Relaxed structures: YSc2Pd3

Films of YSc2Pd3 with (110) faces were cut to different thicknesses. Each has the bulk's composition, and bare surfaces. The in-plane lattice was held at the bulk's, and all atoms relaxed.

YSc2Pd3 (P4/mmm), relaxed in r2SCAN+D3(BJ):
{"group": "P4/mmm", "cell": {"a": 3.333, "c": 10.082}, "sites": [["Pd", "1d", 0.5, 0.5, 0.5], ["Pd", "2h", 0.5, 0.5, 0.1895], ["Sc", "2g", 0, 0, 0.3404], ["Y", "1a", 0, 0, 0]]}

The (110) surface of YSc2Pd3 (P4/mmm), 4.7 Å film, relaxed in r2SCAN:
12
Lattice="10.1388 0 0 0 4.7452 0 0 0 15.3509" pbc="T T F"
Y 0 2.373 6.372
Sc 3.441 2.373 6.5
Sc 6.697 2.373 6.5
Pd 1.841 0 6.776
Pd 5.069 0 6.752
Pd 8.298 0 6.776
Pd 1.841 2.373 8.574
Pd 5.069 2.373 8.599
Pd 8.298 2.373 8.574
Sc 3.441 0 8.851
Sc 6.697 0 8.851
Y 0 0 8.979

The (110) surface of YSc2Pd3 (P4/mmm), 4.7 Å film, relaxed in PBEsol:
12
Lattice="10.0516 0 0 0 4.7018 0 0 0 15.3509" pbc="T T F"
Y 0 2.351 6.376
Sc 3.412 2.351 6.496
Sc 6.64 2.351 6.496
Pd 1.819 0 6.791
Pd 5.026 0 6.767
Pd 8.232 0 6.791
Pd 1.819 2.351 8.56
Pd 5.026 2.351 8.584
Pd 8.232 2.351 8.56
Sc 3.412 0 8.855
Sc 6.64 0 8.855
Y 0 0 8.975

The (110) surface of YSc2Pd3 (P4/mmm), 4.7 Å film, relaxed in r2SCAN+D3(BJ):
12
Lattice="10.0815 0 0 0 4.7132 0 0 0 15.3509" pbc="T T F"
Y 0 2.357 6.36
Sc 3.423 2.357 6.489
Sc 6.659 2.357 6.489
Pd 5.041 0 6.749
Pd 1.83 0 6.773
Pd 8.252 0 6.773
Pd 1.83 2.357 8.578
Pd 5.041 2.357 8.602
Pd 8.252 2.357 8.578
Sc 3.423 0 8.862
Sc 6.659 0 8.862
Y 0 0 8.991

The (110) surface of YSc2Pd3 (P4/mmm), 7.1 Å film, relaxed in r2SCAN:
18
Lattice="10.1388 0 0 0 4.7452 0 0 0 17.7018" pbc="T T F"
Y 0 2.373 6.301
Sc 3.421 2.373 6.568
Sc 6.718 2.373 6.568
Pd 1.873 0 6.681
Pd 5.069 0 6.725
Pd 8.266 0 6.681
Y 0 0 8.851
Sc 3.425 0 8.851
Sc 6.714 0 8.851
Pd 1.831 2.373 8.851
Pd 5.069 2.373 8.851
Pd 8.308 2.373 8.851
Pd 1.873 0 11.021
Pd 5.069 0 10.977
Pd 8.266 0 11.021
Sc 3.421 2.373 11.134
Sc 6.718 2.373 11.134
Y 0 2.373 11.401

The (110) surface of YSc2Pd3 (P4/mmm), 7.1 Å film, relaxed in PBEsol:
18
Lattice="10.0516 0 0 0 4.7018 0 0 0 17.7018" pbc="T T F"
Y 0 2.351 6.33
Sc 3.394 2.351 6.578
Sc 6.658 2.351 6.578
Pd 1.852 0 6.701
Pd 5.026 0 6.737
Pd 8.199 0 6.701
Y 0 0 8.851
Sc 3.397 0 8.851
Sc 6.655 0 8.851
Pd 1.813 2.351 8.851
Pd 5.026 2.351 8.851
Pd 8.238 2.351 8.851
Pd 1.852 0 11.001
Pd 5.026 0 10.964
Pd 8.199 0 11.001
Sc 3.394 2.351 11.124
Sc 6.658 2.351 11.124
Y 0 2.351 11.372

The (110) surface of YSc2Pd3 (P4/mmm), 7.1 Å film, relaxed in r2SCAN+D3(BJ):
18
Lattice="10.0815 0 0 0 4.7132 0 0 0 17.7018" pbc="T T F"
Y 0 2.357 6.287
Sc 3.402 2.357 6.556
Sc 6.679 2.357 6.556
Pd 1.859 0 6.68
Pd 5.041 0 6.724
Pd 8.223 0 6.68
Y 0 0 8.851
Sc 3.405 0 8.851
Sc 6.676 0 8.851
Pd 1.822 2.357 8.851
Pd 5.041 2.357 8.851
Pd 8.259 2.357 8.851
Pd 1.859 0 11.022
Pd 5.041 0 10.978
Pd 8.223 0 11.022
Sc 3.402 2.357 11.146
Sc 6.679 2.357 11.146
Y 0 2.357 11.415

The (110) surface of YSc2Pd3 (P4/mmm), 9.4 Å film, relaxed in r2SCAN+D3(BJ):
24
Lattice="10.0815 0 0 0 4.7132 0 0 0 20.0527" pbc="T T F"
Y 0 2.357 6.277
Sc 3.417 2.357 6.53
Sc 6.664 2.357 6.53
Pd 1.873 0 6.71
Pd 8.208 0 6.71
Pd 5.041 0 6.784
Y 0 0 8.83
Pd 1.845 2.357 8.76
Pd 5.041 2.357 8.822
Pd 8.237 2.357 8.76
Sc 3.407 0 8.904
Sc 6.674 0 8.904
Sc 3.407 2.357 11.149
Sc 6.674 2.357 11.149
Pd 5.041 0 11.23
Y 0 2.357 11.223
Pd 1.845 0 11.293
Pd 8.237 0 11.293
Pd 1.873 2.357 13.342
Pd 5.041 2.357 13.269
Pd 8.208 2.357 13.342
Sc 3.417 0 13.523
Sc 6.664 0 13.523
Y 0 0 13.776
